Relaxed structures: NaCdAs

Films of NaCdAs with (110) faces were cut to different thicknesses. Each has the bulk's composition, and bare surfaces. The in-plane lattice was held at the bulk's, and all atoms relaxed.

NaCdAs (F-43m), relaxed in r2SCAN+rVV10 (our DFT code):
{"group": "F-43m", "cell": {"a": 6.516}, "sites": [["As", "4c", 0.25, 0.25, 0.25], ["Cd", "4b", 0, 0, 0.5], ["Na", "4a", 0, 0, 0]]}

The (110) surface of NaCdAs (F-43m), 4.6 Å film, relaxed in r2SCAN (our DFT code):
6
Lattice="6.5506 0 0 0 4.632 0 0 0 15.301" pbc="T T F"
Na 3.32 2.316 6.01
As 5.097 0 6.548
Cd 6.322 2.316 7.106
Cd 3.046 0 8.195
As 1.822 2.316 8.753
Na 0.045 0 9.291

The (110) surface of NaCdAs (F-43m), 4.6 Å film, relaxed in PBEsol (our DFT code):
6
Lattice="6.5124 0 0 0 4.605 0 0 0 15.301" pbc="T T F"
Na 3.283 2.302 6.014
As 5.078 0 6.551
Cd 6.293 2.302 7.111
Cd 3.037 0 8.19
As 1.821 2.302 8.75
Na 0.026 0 9.287

The (110) surface of NaCdAs (F-43m), 4.6 Å film, relaxed in r2SCAN+rVV10 (our DFT code):
6
Lattice="6.516 0 0 0 4.6075 0 0 0 15.301" pbc="T T F"
Na 3.293 2.304 6
As 5.075 0 6.537
Cd 6.293 2.304 7.11
Cd 3.035 0 8.191
As 1.817 2.304 8.764
Na 0.035 0 9.301

The (110) surface of NaCdAs (F-43m), 4.6 Å film, relaxed in LDA (SIESTA):
6
Lattice="6.4341 0 0 0 4.5496 0 0 0 15.301" pbc="T T F"
Na 3.224 2.275 6.069
As 5.018 0 6.512
Cd 6.235 2.275 7.114
Cd 3.018 0 8.187
As 1.801 2.275 8.789
Na 0.006 0 9.232

The (110) surface of NaCdAs (F-43m), 9.2 Å film, relaxed in r2SCAN (our DFT code):
12
Lattice="6.5506 0 0 0 4.632 0 0 0 19.9031" pbc="T T F"
Na 3.161 2.316 6.088
As 4.97 0 6.462
Cd 6.208 2.316 6.99
Cd 3.4 0 8.673
As 1.768 2.316 8.708
Na 0.145 0 8.92
Na 3.421 2.316 10.984
As 5.043 0 11.195
Cd 0.124 2.316 11.23
Cd 2.933 0 12.913
As 1.694 2.316 13.441
Na 6.436 0 13.815

The (110) surface of NaCdAs (F-43m), 9.2 Å film, relaxed in PBEsol (our DFT code):
12
Lattice="6.5124 0 0 0 4.605 0 0 0 19.9031" pbc="T T F"
Na 3.124 2.302 6.099
As 4.941 0 6.485
Cd 6.173 2.302 7.008
Cd 3.385 0 8.687
As 1.766 2.302 8.71
Na 0.149 0 8.929
Na 3.405 2.302 10.974
As 5.022 0 11.193
Cd 0.128 2.302 11.216
Cd 2.917 0 12.895
As 1.685 2.302 13.418
Na 6.381 0 13.804

The (110) surface of NaCdAs (F-43m), 9.2 Å film, relaxed in r2SCAN+rVV10 (our DFT code):
12
Lattice="6.516 0 0 0 4.6075 0 0 0 19.9031" pbc="T T F"
Na 3.127 2.304 6.092
As 4.939 0 6.473
Cd 6.172 2.304 7.008
Cd 3.394 0 8.697
As 1.765 2.304 8.72
Na 0.151 0 8.916
Na 3.409 2.304 10.987
As 5.023 0 11.183
Cd 0.136 2.304 11.206
Cd 2.914 0 12.896
As 1.681 2.304 13.43
Na 6.385 0 13.811

The (110) surface of NaCdAs (F-43m), 9.2 Å film, relaxed in LDA (SIESTA):
12
Lattice="6.4341 0 0 0 4.5496 0 0 0 19.9031" pbc="T T F"
Na 3.062 2.275 6.188
As 4.86 0 6.5
Cd 6.092 2.275 7.057
Cd 3.375 0 8.733
As 1.751 2.275 8.756
Na 0.162 0 8.914
Na 3.379 2.275 10.989
As 4.968 0 11.147
Cd 0.158 2.275 11.17
Cd 2.875 0 12.846
As 1.643 2.275 13.403
Na 6.279 0 13.715

The (110) surface of NaCdAs (F-43m), 13.8 Å film, relaxed in r2SCAN (our DFT code):
18
Lattice="6.5506 0 0 0 4.632 0 0 0 24.5051" pbc="T T F"
Na 3.12 2.316 6.083
As 4.93 0 6.441
Cd 6.166 2.316 6.978
Cd 3.397 0 8.69
As 1.744 2.316 8.711
Na 0.137 0 8.872
As 4.969 0 11.113
Cd 0.052 2.316 11.118
Na 3.324 2.316 11.058
Na 0.049 0 13.448
Cd 3.327 0 13.387
As 1.694 2.316 13.392
Na 3.412 2.316 15.633
As 5.019 0 15.794
Cd 0.122 2.316 15.815
Cd 2.891 0 17.527
As 1.654 2.316 18.064
Na 6.396 0 18.422

The (110) surface of NaCdAs (F-43m), 13.8 Å film, relaxed in PBEsol (our DFT code):
18
Lattice="6.5124 0 0 0 4.605 0 0 0 24.5051" pbc="T T F"
Na 3.086 2.302 6.105
As 4.903 0 6.475
Cd 6.134 2.302 7.009
Cd 3.381 0 8.711
As 1.743 2.302 8.726
Na 0.14 0 8.896
As 4.939 0 11.122
Cd 0.05 2.302 11.121
Na 3.304 2.302 11.064
Na 0.047 0 13.441
Cd 3.306 0 13.384
As 1.682 2.302 13.384
Na 3.396 2.302 15.609
As 4.999 0 15.779
Cd 0.125 2.302 15.794
Cd 2.877 0 17.496
As 1.647 2.302 18.031
Na 6.342 0 18.4

The (110) surface of NaCdAs (F-43m), 13.8 Å film, relaxed in r2SCAN+rVV10 (our DFT code):
18
Lattice="6.516 0 0 0 4.6075 0 0 0 24.5051" pbc="T T F"
Na 3.085 2.304 6.094
As 4.899 0 6.462
Cd 6.128 2.304 7.008
Cd 3.383 0 8.715
As 1.739 2.304 8.732
Na 0.138 0 8.886
As 4.948 0 11.119
Cd 0.06 2.304 11.119
Na 3.313 2.304 11.067
Na 0.055 0 13.438
Cd 3.318 0 13.386
As 1.69 2.304 13.386
Na 3.396 2.304 15.619
As 4.997 0 15.773
Cd 0.125 2.304 15.79
Cd 2.87 0 17.497
As 1.641 2.304 18.043
Na 6.343 0 18.411

The (110) surface of NaCdAs (F-43m), 13.8 Å film, relaxed in LDA (SIESTA):
18
Lattice="6.4341 0 0 0 4.5496 0 0 0 24.5051" pbc="T T F"
Na 3.024 2.275 6.214
As 4.822 0 6.518
Cd 6.05 2.275 7.086
Cd 3.353 0 8.766
As 1.724 2.275 8.793
Na 0.138 0 8.923
As 4.888 0 11.132
Cd 0.066 2.275 11.121
Na 3.28 2.275 11.094
Na 0.063 0 13.411
Cd 3.283 0 13.384
As 1.67 2.275 13.373
Na 3.355 2.275 15.582
As 4.941 0 15.712
Cd 0.136 2.275 15.739
Cd 2.833 0 17.419
As 1.605 2.275 17.988
Na 6.241 0 18.291

The (110) surface of NaCdAs (F-43m), 18.4 Å film, relaxed in r2SCAN (our DFT code):
24
Lattice="6.5506 0 0 0 4.632 0 0 0 29.1072" pbc="T T F"
Na 3.102 2.316 6.07
As 4.913 0 6.424
Cd 6.147 2.316 6.966
Cd 3.384 0 8.676
As 1.727 2.316 8.701
Na 0.121 0 8.856
Na 3.306 2.316 11.048
As 4.95 0 11.094
Cd 0.031 2.316 11.101
Na 0.052 0 13.406
Cd 3.329 0 13.392
As 1.69 2.316 13.385
As 4.965 0 15.722
Cd 0.054 2.316 15.716
Na 3.328 2.316 15.702
Cd 3.307 0 18.006
As 1.675 2.316 18.013
Na 0.031 0 18.059
Na 3.397 2.316 20.252
As 5.002 0 20.406
Cd 0.108 2.316 20.431
Cd 2.872 0 22.141
As 1.637 2.316 22.683
Na 6.378 0 23.037

The (110) surface of NaCdAs (F-43m), 18.4 Å film, relaxed in PBEsol (our DFT code):
24
Lattice="6.5124 0 0 0 4.605 0 0 0 29.1072" pbc="T T F"
Na 3.067 2.302 6.102
As 4.886 0 6.47
Cd 6.116 2.302 7.005
Cd 3.368 0 8.71
As 1.726 2.302 8.728
Na 0.124 0 8.889
As 4.92 0 11.113
Cd 0.031 2.302 11.114
Na 3.286 2.302 11.067
Na 0.05 0 13.411
Cd 3.308 0 13.399
As 1.679 2.302 13.39
As 4.935 0 15.717
Cd 0.052 2.302 15.708
Na 3.306 2.302 15.696
Na 0.03 0 18.04
Cd 3.287 0 17.993
As 1.664 2.302 17.994
Na 3.38 2.302 20.218
As 4.983 0 20.379
Cd 0.112 2.302 20.397
Cd 2.86 0 22.102
As 1.63 2.302 22.637
Na 6.324 0 23.005

The (110) surface of NaCdAs (F-43m), 18.4 Å film, relaxed in r2SCAN+rVV10 (our DFT code):
24
Lattice="6.516 0 0 0 4.6075 0 0 0 29.1072" pbc="T T F"
Na 3.067 2.304 6.093
As 4.881 0 6.457
Cd 6.109 2.304 7.007
Cd 3.368 0 8.713
As 1.722 2.304 8.733
Na 0.121 0 8.881
As 4.928 0 11.111
Cd 0.038 2.304 11.114
Na 3.293 2.304 11.069
Na 0.055 0 13.41
Cd 3.315 0 13.399
As 1.684 2.304 13.392
As 4.942 0 15.716
Cd 0.057 2.304 15.708
Na 3.313 2.304 15.697
Na 0.035 0 18.038
Cd 3.296 0 17.993
As 1.67 2.304 17.996
Na 3.38 2.304 20.226
As 4.98 0 20.374
Cd 0.11 2.304 20.394
Cd 2.851 0 22.101
As 1.623 2.304 22.65
Na 6.325 0 23.014

The (110) surface of NaCdAs (F-43m), 18.4 Å film, relaxed in LDA (SIESTA):
24
Lattice="6.4341 0 0 0 4.5496 0 0 0 29.1072" pbc="T T F"
Na 3.005 2.275 6.238
As 4.805 0 6.54
Cd 6.032 2.275 7.111
Cd 3.338 0 8.79
As 1.706 2.275 8.821
Na 0.12 0 8.946
Cd 0.044 2.275 11.147
Na 3.261 2.275 11.12
As 4.867 0 11.153
Na 0.055 0 13.42
Cd 3.273 0 13.417
As 1.664 2.275 13.406
As 4.881 0 15.701
Cd 0.056 2.275 15.69
Na 3.272 2.275 15.687
Na 0.044 0 17.987
Cd 3.261 0 17.96
As 1.65 2.275 17.954
Na 3.337 2.275 20.161
As 4.923 0 20.286
Cd 0.121 2.275 20.318
Cd 2.815 0 21.996
As 1.588 2.275 22.567
Na 6.222 0 22.869
